Relaxed structures: Ba3Nb2S7

In Ba3Nb2S7, one Nb atom in 4 was replaced by Sb or Ta. All runs used one cell of 24 atoms, in which the atoms and the lattice relaxed.

Ba3Nb2S7 (I4/mmm), relaxed in r2SCAN (our DFT code):
{"group": "I4/mmm", "cell": {"a": 4.843, "c": 25.529}, "sites": [["Ba", "2a", 0, 0, 0], ["Ba", "4e", 0, 0, 0.183], ["Nb", "4e", 0, 0, 0.4042], ["S", "2b", 0, 0, 0.5], ["S", "4e", 0, 0, 0.3045], ["S", "8g", 0, 0.5, 0.0955]]}

Ba3Nb2S7 (I4/mmm), relaxed in PBEsol (our DFT code):
{"group": "I4/mmm", "cell": {"a": 4.788, "c": 25.147}, "sites": [["Ba", "2a", 0, 0, 0], ["Ba", "4e", 0, 0, 0.1827], ["Nb", "4e", 0, 0, 0.4038], ["S", "2b", 0, 0, 0.5], ["S", "4e", 0, 0, 0.3037], ["S", "8g", 0, 0.5, 0.0958]]}

Ba3Nb2S7 (I4/mmm), relaxed in N12 (VASP):
{"group": "I4/mmm", "cell": {"a": 4.775, "c": 25.103}, "sites": [["Ba", "2a", 0, 0, 0], ["Ba", "4e", 0, 0, 0.1822], ["Nb", "4e", 0, 0, 0.4038], ["S", "2b", 0, 0, 0.5], ["S", "4e", 0, 0, 0.3043], ["S", "8g", 0, 0.5, 0.0956]]}

Ba3Nb2S7 (I4/mmm), relaxed in HSE06 (our DFT code):
{"group": "I4/mmm", "cell": {"a": 4.817, "c": 25.422}, "sites": [["Ba", "2a", 0, 0, 0], ["Ba", "4e", 0, 0, 0.1831], ["Nb", "4e", 0, 0, 0.4046], ["S", "2b", 0, 0, 0.5], ["S", "4e", 0, 0, 0.3049], ["S", "8g", 0, 0.5, 0.0954]]}

Ba3Nb2S7 (I4/mmm), relaxed in optB88-vdW (CP2K):
{"group": "I4/mmm", "cell": {"a": 4.87, "c": 25.756}, "sites": [["Ba", "2a", 0, 0, 0], ["Ba", "4e", 0, 0, 0.1834], ["Nb", "4e", 0, 0, 0.4043], ["S", "2b", 0, 0, 0.5], ["S", "4e", 0, 0, 0.3046], ["S", "8g", 0, 0.5, 0.0953]]}

Sb substituting for Nb in Ba3Nb2S7 (I4/mmm), 1 in 4, relaxed in r2SCAN (our DFT code):
24
Lattice="-4.8675 4.8757 -0.0286 -4.8728 -4.8808 0.0324 2.4303 2.3608 13.1148" pbc="T T T"
S -7.269 -2.421 0.047
S -7.374 2.356 0.105
Ba -4.878 -0.095 0.164
Ba -4.876 4.829 0.177
S -2.457 -0.031 2.52
Nb -7.31 2.395 2.548
S -4.874 2.406 2.506
Nb -2.435 2.4 2.483
S -4.88 -2.486 2.606
S -7.293 -0.036 2.591
Ba -4.872 -0.01 4.731
Ba -0.007 -0.034 4.707
S -2.422 -2.406 5.124
S -2.466 2.397 5.054
S -4.798 4.885 7.812
S -4.962 -0.031 8.013
Ba -2.416 2.403 8.143
Ba -2.452 -2.363 8.212
Sb 0.096 0.041 10.428
Nb -4.91 0.053 10.453
S -2.558 0.441 10.582
S -5.524 2.254 10.7
S 0.607 2.454 10.703
S -2.321 4.11 10.712

Sb substituting for Nb in Ba3Nb2S7 (I4/mmm), 1 in 4, relaxed in PBEsol (our DFT code):
24
Lattice="-4.8062 4.8059 -0.0435 -4.8094 -4.8091 0.0209 2.4342 2.3203 12.9308" pbc="T T T"
S -7.167 -2.349 0
S -7.283 2.284 0.058
Ba -4.791 -0.108 0.162
Ba -4.766 4.736 0.186
S -4.797 2.358 2.444
Nb -2.383 2.361 2.418
S -2.405 -0.04 2.451
Nb -7.196 2.354 2.51
S -4.8 -2.456 2.554
S -7.181 -0.042 2.553
Ba -4.784 -0.016 4.646
Ba -0.006 -0.041 4.63
S -2.445 2.341 4.965
S -2.382 -2.358 5.055
S 0.079 0.025 7.697
S -4.881 -0.065 7.864
Ba -2.41 2.392 7.996
Ba -2.421 -2.326 8.102
Nb -4.844 0.017 10.292
Sb 0.072 0.031 10.293
S -2.484 0.501 10.409
S -5.439 2.247 10.522
S 0.675 2.449 10.627
S -2.266 4.028 10.572

Sb substituting for Nb in Ba3Nb2S7 (I4/mmm), 1 in 4, relaxed in N12 (VASP):
24
Lattice="-4.8013 4.8084 -0.0356 -4.8071 -4.814 0.0315 2.4082 2.319 12.9026" pbc="T T T"
S -7.164 -2.382 0.038
S -7.277 2.324 0.095
Ba -4.811 -0.115 0.168
Ba -4.787 4.746 0.188
Nb -2.395 2.354 2.43
S -7.193 -0.045 2.542
S -2.414 -0.04 2.474
Nb -7.202 2.352 2.511
S -4.803 2.357 2.453
S -4.808 -2.459 2.559
Ba -4.799 -0.016 4.621
Ba -4.805 4.767 4.573
S -2.386 -2.368 5.04
S -2.44 2.359 4.961
S 0.07 0.021 7.706
S -4.904 -0.046 7.868
Ba -2.394 2.378 8.01
Ba -2.419 -2.298 8.102
Nb -4.854 0.032 10.265
Sb 0.086 0.043 10.256
S -2.507 0.417 10.391
S -5.42 2.229 10.532
S 0.616 2.429 10.564
S -2.277 4.047 10.556

Sb substituting for Nb in Ba3Nb2S7 (I4/mmm), 1 in 4, relaxed in HSE06 (our DFT code):
24
Lattice="-4.8483 4.8582 -0.0291 -4.8623 -4.872 0.0447 2.4091 2.3392 13.0574" pbc="T T T"
S -7.244 -2.422 0.06
S -2.532 -2.508 0.155
Ba -4.883 -0.127 0.185
Ba -4.866 4.811 0.208
S -2.456 -0.038 2.513
Nb -7.291 2.375 2.542
S -4.864 2.383 2.486
Nb -2.433 2.378 2.474
S -4.876 -2.492 2.618
S -7.28 -0.049 2.594
Ba -4.857 4.81 4.646
Ba -4.861 -0.014 4.696
S -2.472 2.385 5.021
S -2.412 -2.386 5.102
S -4.752 4.869 7.785
S -4.988 -0.039 7.998
Ba -2.398 2.386 8.102
Ba -2.45 -2.339 8.183
Nb -4.906 0.064 10.415
Sb -4.712 4.901 10.351
S -2.58 0.409 10.513
S -5.543 2.217 10.679
S 0.623 2.433 10.654
S -2.316 4.043 10.678

Sb substituting for Nb in Ba3Nb2S7 (I4/mmm), 1 in 4, relaxed in optB88-vdW (CP2K):
24
Lattice="-4.8873 4.8902 -0.0287 -4.8911 -4.8939 0.0288 2.4445 2.3731 13.3232" pbc="T T T"
S -7.313 -2.431 0.056
S -7.383 2.361 0.116
Ba -4.9 -0.086 0.191
Ba -4.891 4.853 0.21
Nb -2.448 2.411 2.5
S -4.897 -2.495 2.635
S -7.317 -0.033 2.629
S -2.473 -0.03 2.568
Nb -7.336 2.409 2.609
S -4.894 2.422 2.56
Ba -4.895 -0.013 4.812
Ba -0.003 -0.024 4.801
S -2.468 2.409 5.123
S -2.438 -2.421 5.199
S -4.831 4.899 7.925
S -4.973 -0.025 8.112
Ba -2.442 2.407 8.227
Ba -2.451 -2.369 8.31
Nb -4.927 0.046 10.56
Sb -4.778 4.938 10.599
S -2.588 0.507 10.759
S -5.592 2.247 10.869
S 0.687 2.504 10.889
S -2.297 4.055 10.872

Ta substituting for Nb in Ba3Nb2S7 (I4/mmm), 1 in 4, relaxed in r2SCAN (our DFT code):
24
Lattice="-4.8398 4.8398 0 -4.8398 -4.8398 0 2.4199 2.4199 12.7583" pbc="T T T"
Ba -4.84 0 0.013
Ba 0 0 0.012
S -4.838 -2.42 2.434
Nb -2.42 -2.42 2.446
S -7.26 0.001 2.434
S -2.42 -0.001 2.434
S -4.841 2.42 2.434
Nb -2.42 2.42 2.438
Ba -4.84 0 4.671
Ba 0 0 4.663
S -2.42 -2.42 4.994
S -2.42 2.42 4.993
S -4.84 0 7.778
S 0 0 7.79
Ba -2.42 -2.42 8.087
Ba -2.42 2.42 8.086
Nb -4.84 0 10.327
S -2.409 0 10.318
Ta 0 0 10.301
S -4.84 2.431 10.318
S 0 2.409 10.318
S -2.431 4.84 10.318
S 0 0 12.737
S -4.84 0 12.751

Ta substituting for Nb in Ba3Nb2S7 (I4/mmm), 1 in 4, relaxed in PBEsol (our DFT code):
24
Lattice="-4.7876 4.7876 0 -4.7876 -4.7876 0 2.3938 2.3938 12.567" pbc="T T T"
Ba -4.788 0 0.015
Ba 0 0 0.015
S -4.787 -2.394 2.406
Nb -2.394 -2.394 2.417
S -7.181 0.001 2.406
S -2.394 -0.001 2.406
S -4.789 2.394 2.406
Nb -2.394 2.394 2.414
Ba -4.788 0 4.593
Ba 0 0 4.583
S -2.394 -2.394 4.937
S -2.394 2.394 4.938
S -4.788 0 7.641
S 0 0 7.644
Ba -2.394 -2.394 7.973
Ba -2.394 2.394 7.973
Ta 0 0 10.134
Nb -4.788 0 10.162
S -2.387 0 10.157
S -4.788 2.401 10.157
S 0 2.387 10.157
S -2.401 4.788 10.157
S -4.788 0 12.563
S 0 0 12.55

Ta substituting for Nb in Ba3Nb2S7 (I4/mmm), 1 in 4, relaxed in N12 (VASP):
24
Lattice="-4.774 4.774 0 -4.7738 -4.7738 0 2.3869 2.3869 12.5489" pbc="T T T"
Ba -4.774 0 0.015
Ba 0 0 0.015
S -4.773 -2.387 2.394
Nb -2.387 -2.387 2.413
S -7.161 0.001 2.394
S -2.387 -0.001 2.394
S -4.775 2.387 2.394
Nb -2.387 2.387 2.406
Ba -4.774 0 4.574
Ba 0 0 4.565
S -2.387 -2.387 4.916
S -2.387 2.387 4.915
S -4.774 0 7.645
S 0 0 7.652
Ba -2.387 -2.387 7.974
Ba -2.387 2.387 7.973
S -2.379 0 10.149
Ta 0 0 10.125
S -4.774 2.395 10.149
S 0 2.379 10.149
S -2.395 4.774 10.149
Nb -4.774 0 10.151
S -4.774 0 12.544
S 0 0 12.532

Ta substituting for Nb in Ba3Nb2S7 (I4/mmm), 1 in 4, relaxed in HSE06 (our DFT code):
24
Lattice="-4.8171 4.8171 0 -4.8171 -4.8171 0 2.4085 2.4085 12.7052" pbc="T T T"
Ba -4.817 0 0.014
Ba 0 0 0.014
S -4.816 -2.408 2.421
Nb -2.409 -2.409 2.43
S -7.225 0.001 2.421
S -2.409 -0.001 2.421
S -4.819 2.408 2.421
Nb -2.409 2.409 2.42
Ba 0 0 4.641
Ba -4.817 0 4.654
S -2.409 -2.409 4.965
S -2.409 2.409 4.964
S -4.817 0 7.756
S 0 0 7.76
Ba -2.409 -2.409 8.053
Ba -2.409 2.409 8.05
Nb -4.817 0 10.295
S -2.401 0 10.278
Ta 0 0 10.263
S -4.817 2.416 10.278
S 0 2.401 10.278
S -2.416 4.817 10.278
S -4.817 0 12.699
S 0 0 12.688

Ta substituting for Nb in Ba3Nb2S7 (I4/mmm), 1 in 4, relaxed in optB88-vdW (CP2K):
24
Lattice="-4.8643 4.8643 0 -4.8643 -4.8643 0 2.4321 2.4321 12.8658" pbc="T T T"
Ba -4.864 0 0.01
Ba 0 0 0.01
S -4.863 -2.432 2.449
S -7.297 0.001 2.449
S -2.432 -0.001 2.449
S -4.866 2.432 2.449
Nb -2.432 -2.432 2.462
Nb -2.432 2.432 2.457
Ba -4.864 0 4.721
Ba 0 0 4.717
S -2.432 -2.432 5.034
S -2.432 2.432 5.035
S -4.864 0 7.847
S 0 0 7.865
Ba -2.432 -2.432 8.145
Ba -2.432 2.432 8.144
Nb -4.864 0 10.416
S -2.416 0 10.411
Ta 0 0 10.392
S -4.864 2.448 10.411
S 0 2.416 10.411
S -2.448 4.864 10.411
S 0 0 12.838
S -4.864 0 12.858
